Relaxed structures: Pt3SSe5

One point defect at a time was put into Pt3SSe5: Pt-on-S antisite; Se vacancy (site 1 of 5); Pt vacancy (site 2 of 3). The perfect cell has 36 atoms. Its lattice was held, and the atoms relaxed.

A neutral Pt-on-S antisite in Pt3SSe5 (P3m1), 36-atom cell, relaxed in PBE+D3(BJ) (VASP):
{"group": "P3m1", "cell": {"a": 7.481, "c": 14.335}, "sites": [["Pt", "1a", 0, 0, 0.7783], ["Pt", "1b", "1/3", "2/3", 0.3342], ["Pt", "1b", "1/3", "2/3", 0.6742], ["Pt", "1b", "1/3", "2/3", 0.9906], ["Pt", "3d", 0.3331, 0.1665, 0.3339], ["Pt", "3d", 0.3338, 0.1669, 0.996], ["Pt", "3d", 0.3373, 0.1687, 0.6729], ["S", "3d", 0.502, 0.004, 0.7525], ["Se", "1a", 0, 0, 0.0864], ["Se", "1a", 0, 0, 0.4246], ["Se", "1c", "2/3", "1/3", 0.2428], ["Se", "1c", "2/3", "1/3", 0.576], ["Se", "1c", "2/3", "1/3", 0.9048], ["Se", "3d", 0.0027, 0.5013, 0.0834], ["Se", "3d", 0.1586, 0.3172, 0.9006], ["Se", "3d", 0.1643, 0.3286, 0.5882], ["Se", "3d", 0.1667, 0.3334, 0.244], ["Se", "3d", 0.5007, 0.0014, 0.4245]]}

A neutral Se vacancy (site 1 of 5) in Pt3SSe5 (P3m1), 36-atom cell, relaxed in PBE+D3(BJ) (VASP):
{"group": "P3m1", "cell": {"a": 7.481, "c": 14.335}, "sites": [["Pt", "1c", "2/3", "1/3", 0.3345], ["Pt", "1c", "2/3", "1/3", 0.6716], ["Pt", "1c", "2/3", "1/3", 0.9964], ["Pt", "3d", 0.1667, 0.3334, 0.9951], ["Pt", "3d", 0.1667, 0.3335, 0.3366], ["Pt", "3d", 0.1668, 0.3335, 0.6726], ["S", "1b", "1/3", "2/3", 0.7534], ["S", "3d", 0.3334, 0.1667, 0.7519], ["Se", "1a", 0, 0, 0.5836], ["Se", "1a", 0, 0, 0.9052], ["Se", "1b", "1/3", "2/3", 0.0851], ["Se", "1b", "1/3", "2/3", 0.4305], ["Se", "3d", 0.003, 0.5015, 0.2454], ["Se", "3d", 0.0037, 0.5019, 0.5826], ["Se", "3d", 0.3284, 0.1642, 0.4217], ["Se", "3d", 0.3312, 0.1656, 0.0866], ["Se", "3d", 0.5007, 0.0013, 0.9058]]}

A neutral Pt vacancy (site 2 of 3) in Pt3SSe5 (P3m1), 36-atom cell, relaxed in PBE+D3(BJ) (VASP):
{"group": "P3m1", "cell": {"a": 7.481, "c": 14.335}, "sites": [["Pt", "1b", "1/3", "2/3", 0.6708], ["Pt", "1b", "1/3", "2/3", 0.997], ["Pt", "3d", 0.3323, 0.1661, 0.6701], ["Pt", "3d", 0.3332, 0.1666, 0.3348], ["Pt", "3d", 0.335, 0.1675, 0.9982], ["S", "1a", 0, 0, 0.7551], ["S", "3d", 0.5021, 0.0043, 0.7484], ["Se", "1a", 0, 0, 0.0965], ["Se", "1a", 0, 0, 0.4238], ["Se", "1c", "2/3", "1/3", 0.2457], ["Se", "1c", "2/3", "1/3", 0.5705], ["Se", "1c", "2/3", "1/3", 0.904], ["Se", "3d", 0.0003, 0.5001, 0.0879], ["Se", "3d", 0.1641, 0.3283, 0.2433], ["Se", "3d", 0.1649, 0.3298, 0.9086], ["Se", "3d", 0.1664, 0.3328, 0.5819], ["Se", "3d", 0.5032, 0.0065, 0.4275]]}
